Relaxed structures: Co8Ge5Si3

In Co8Ge5Si3, one Co atom in 16 (site 4 of 4) was replaced by Zn or Pd. All runs used one cell of 32 atoms, in which the atoms and the lattice relaxed.

Co8Ge5Si3 (R3), relaxed in r2SCAN:
{"group": "R3", "cell": {"a": 6.36, "c": 15.672}, "sites": [["Co", "3a", 0, 0, 0.4321], ["Co", "3a", 0, 0, 0.9242], ["Co", "9b", 0.0185, 0.2622, 0.1886], ["Co", "9b", 0.0189, 0.2567, 0.693], ["Ge", "3a", 0, 0, 0.0792], ["Ge", "3a", 0, 0, 0.5792], ["Ge", "9b", 0.1053, 0.713, 0.9735], ["Si", "9b", 0.1109, 0.7112, 0.4734]]}

Co8Ge5Si3 (R3), relaxed in PBEsol:
{"group": "R3", "cell": {"a": 6.353, "c": 15.647}, "sites": [["Co", "3a", 0, 0, 0.4316], ["Co", "3a", 0, 0, 0.9241], ["Co", "9b", 0.0195, 0.2628, 0.1887], ["Co", "9b", 0.02, 0.2573, 0.693], ["Ge", "3a", 0, 0, 0.0791], ["Ge", "3a", 0, 0, 0.5792], ["Ge", "9b", 0.1054, 0.7129, 0.9735], ["Si", "9b", 0.1099, 0.7111, 0.4734]]}

Co8Ge5Si3 (R3), relaxed in r2SCAN+rVV10:
{"group": "R3", "cell": {"a": 6.343, "c": 15.628}, "sites": [["Co", "3a", 0, 0, 0.0759], ["Co", "3a", 0, 0, 0.5683], ["Co", "9b", 0.0902, 0.404, 0.478], ["Co", "9b", 0.0959, 0.4095, 0.9736], ["Ge", "3a", 0, 0, 0.4209], ["Ge", "3a", 0, 0, 0.9209], ["Ge", "9b", 0.0461, 0.7719, 0.6932], ["Si", "9b", 0.0442, 0.7772, 0.1933]]}

Co8Ge5Si3 (R3), relaxed in HSE06:
{"group": "R3", "cell": {"a": 6.327, "c": 15.592}, "sites": [["Co", "3a", 0, 0, 0.0751], ["Co", "3a", 0, 0, 0.5664], ["Co", "9b", 0.0872, 0.4069, 0.4784], ["Co", "9b", 0.0938, 0.4108, 0.9741], ["Ge", "3a", 0, 0, 0.4201], ["Ge", "3a", 0, 0, 0.9206], ["Ge", "9b", 0.0473, 0.7726, 0.6932], ["Si", "9b", 0.0464, 0.7778, 0.1936]]}

Zn substituting for Co (site 4 of 4) in Co8Ge5Si3 (R3), 1 in 16, relaxed in r2SCAN:
{"group": "R3", "cell": {"a": 6.387, "c": 31.613}, "sites": [["Co", "3a", 0, 0, 0.4611], ["Co", "3a", 0, 0, 0.7163], ["Co", "3a", 0, 0, 0.963], ["Co", "9b", 0.0837, 0.6677, 0.5144], ["Co", "9b", 0.089, 0.6881, 0.7605], ["Co", "9b", 0.094, 0.6853, 0.0135], ["Co", "9b", 0.0953, 0.7046, 0.261], ["Ge", "3a", 0, 0, 0.0399], ["Ge", "3a", 0, 0, 0.2915], ["Ge", "3a", 0, 0, 0.5397], ["Ge", "3a", 0, 0, 0.7899], ["Ge", "9b", 0.0472, 0.2742, 0.6538], ["Ge", "9b", 0.0479, 0.2849, 0.1502], ["Si", "9b", 0.0277, 0.2484, 0.9056], ["Si", "9b", 0.0438, 0.2674, 0.4026], ["Zn", "3a", 0, 0, 0.2134]]}

Zn substituting for Co (site 4 of 4) in Co8Ge5Si3 (R3), 1 in 16, relaxed in PBEsol:
{"group": "R3", "cell": {"a": 6.379, "c": 31.556}, "sites": [["Co", "3a", 0, 0, 0.0371], ["Co", "3a", 0, 0, 0.284], ["Co", "3a", 0, 0, 0.539], ["Co", "9b", 0.0031, 0.7511, 0.1523], ["Co", "9b", 0.0201, 0.7613, 0.6531], ["Co", "9b", 0.0225, 0.7563, 0.906], ["Co", "9b", 0.0377, 0.7616, 0.4056], ["Ge", "3a", 0, 0, 0.2101], ["Ge", "3a", 0, 0, 0.4603], ["Ge", "3a", 0, 0, 0.7083], ["Ge", "3a", 0, 0, 0.9601], ["Ge", "9b", 0.0962, 0.3822, 0.5164], ["Ge", "9b", 0.1065, 0.3928, 0.0129], ["Si", "9b", 0.1089, 0.3983, 0.264], ["Si", "9b", 0.1114, 0.417, 0.7612], ["Zn", "3a", 0, 0, 0.7866]]}

Zn substituting for Co (site 4 of 4) in Co8Ge5Si3 (R3), 1 in 16, relaxed in r2SCAN+rVV10:
{"group": "R3", "cell": {"a": 6.37, "c": 31.523}, "sites": [["Co", "3a", 0, 0, 0.4611], ["Co", "3a", 0, 0, 0.7161], ["Co", "3a", 0, 0, 0.963], ["Co", "9b", 0.084, 0.6688, 0.5143], ["Co", "9b", 0.0896, 0.6892, 0.7606], ["Co", "9b", 0.0944, 0.6863, 0.0136], ["Co", "9b", 0.0957, 0.705, 0.261], ["Ge", "3a", 0, 0, 0.0399], ["Ge", "3a", 0, 0, 0.2915], ["Ge", "3a", 0, 0, 0.5397], ["Ge", "3a", 0, 0, 0.7899], ["Ge", "9b", 0.0469, 0.274, 0.6538], ["Ge", "9b", 0.0476, 0.2848, 0.1503], ["Si", "9b", 0.0277, 0.2487, 0.9056], ["Si", "9b", 0.0436, 0.2675, 0.4026], ["Zn", "3a", 0, 0, 0.2134]]}

Zn substituting for Co (site 4 of 4) in Co8Ge5Si3 (R3), 1 in 16, relaxed in HSE06:
{"group": "R3", "cell": {"a": 6.358, "c": 31.457}, "sites": [["Co", "3a", 0, 0, 0.4616], ["Co", "3a", 0, 0, 0.7174], ["Co", "3a", 0, 0, 0.9632], ["Co", "9b", 0.0018, 0.7506, 0.8478], ["Co", "9b", 0.0863, 0.6833, 0.7603], ["Co", "9b", 0.0914, 0.6814, 0.0132], ["Co", "9b", 0.0937, 0.7036, 0.2607], ["Ge", "3a", 0, 0, 0.0401], ["Ge", "3a", 0, 0, 0.292], ["Ge", "3a", 0, 0, 0.5398], ["Ge", "3a", 0, 0, 0.7906], ["Ge", "9b", 0.0481, 0.431, 0.8169], ["Ge", "9b", 0.0484, 0.2748, 0.6537], ["Si", "9b", 0.027, 0.2488, 0.9056], ["Si", "9b", 0.0454, 0.2687, 0.4024], ["Zn", "3a", 0, 0, 0.2135]]}

Pd substituting for Co (site 4 of 4) in Co8Ge5Si3 (R3), 1 in 16, relaxed in r2SCAN:
{"group": "R3", "cell": {"a": 6.39, "c": 31.619}, "sites": [["Co", "3a", 0, 0, 0.0374], ["Co", "3a", 0, 0, 0.2839], ["Co", "3a", 0, 0, 0.5385], ["Co", "9b", 0.017, 0.762, 0.154], ["Co", "9b", 0.0177, 0.7566, 0.4047], ["Co", "9b", 0.019, 0.7554, 0.9061], ["Co", "9b", 0.0194, 0.7608, 0.6529], ["Ge", "3a", 0, 0, 0.2109], ["Ge", "3a", 0, 0, 0.46], ["Ge", "3a", 0, 0, 0.7076], ["Ge", "3a", 0, 0, 0.9602], ["Ge", "9b", 0.0986, 0.3859, 0.5155], ["Ge", "9b", 0.1053, 0.3926, 0.0128], ["Pd", "3a", 0, 0, 0.7843], ["Si", "9b", 0.1105, 0.3993, 0.2637], ["Si", "9b", 0.117, 0.4141, 0.7627]]}

Pd substituting for Co (site 4 of 4) in Co8Ge5Si3 (R3), 1 in 16, relaxed in PBEsol:
{"group": "R3", "cell": {"a": 6.38, "c": 31.563}, "sites": [["Co", "3a", 0, 0, 0.4615], ["Co", "3a", 0, 0, 0.7158], ["Co", "3a", 0, 0, 0.9626], ["Co", "9b", 0.0894, 0.6869, 0.7607], ["Co", "9b", 0.0908, 0.6864, 0.262], ["Co", "9b", 0.0947, 0.6873, 0.0138], ["Co", "9b", 0.0957, 0.6849, 0.5128], ["Ge", "3a", 0, 0, 0.0398], ["Ge", "3a", 0, 0, 0.2923], ["Ge", "3a", 0, 0, 0.5399], ["Ge", "3a", 0, 0, 0.7892], ["Ge", "9b", 0.0458, 0.2804, 0.1512], ["Ge", "9b", 0.0459, 0.2738, 0.6538], ["Pd", "3a", 0, 0, 0.2154], ["Si", "9b", 0.036, 0.2542, 0.904], ["Si", "9b", 0.0445, 0.2682, 0.4029]]}

Pd substituting for Co (site 4 of 4) in Co8Ge5Si3 (R3), 1 in 16, relaxed in r2SCAN+rVV10:
{"group": "R3", "cell": {"a": 6.372, "c": 31.531}, "sites": [["Co", "3a", 0, 0, 0.0374], ["Co", "3a", 0, 0, 0.2841], ["Co", "3a", 0, 0, 0.5385], ["Co", "9b", 0.0179, 0.7623, 0.1539], ["Co", "9b", 0.0193, 0.7575, 0.4047], ["Co", "9b", 0.0202, 0.7561, 0.906], ["Co", "9b", 0.0203, 0.7612, 0.6529], ["Ge", "3a", 0, 0, 0.2109], ["Ge", "3a", 0, 0, 0.4601], ["Ge", "3a", 0, 0, 0.7077], ["Ge", "3a", 0, 0, 0.9602], ["Ge", "9b", 0.0984, 0.3859, 0.5155], ["Ge", "9b", 0.1051, 0.3927, 0.0128], ["Pd", "3a", 0, 0, 0.7845], ["Si", "9b", 0.1102, 0.3992, 0.2637], ["Si", "9b", 0.1163, 0.4138, 0.7626]]}

Pd substituting for Co (site 4 of 4) in Co8Ge5Si3 (R3), 1 in 16, relaxed in HSE06:
{"group": "R3", "cell": {"a": 6.363, "c": 31.45}, "sites": [["Co", "3a", 0, 0, 0.462], ["Co", "3a", 0, 0, 0.717], ["Co", "3a", 0, 0, 0.963], ["Co", "9b", 0.0858, 0.68, 0.7604], ["Co", "9b", 0.0866, 0.6782, 0.2616], ["Co", "9b", 0.0919, 0.6824, 0.0136], ["Co", "9b", 0.0935, 0.6805, 0.5125], ["Ge", "3a", 0, 0, 0.04], ["Ge", "3a", 0, 0, 0.293], ["Ge", "3a", 0, 0, 0.54], ["Ge", "3a", 0, 0, 0.7896], ["Ge", "9b", 0.0473, 0.2745, 0.6538], ["Ge", "9b", 0.0474, 0.281, 0.1512], ["Pd", "3a", 0, 0, 0.2166], ["Si", "9b", 0.0376, 0.2533, 0.9038], ["Si", "9b", 0.0466, 0.2691, 0.4028]]}
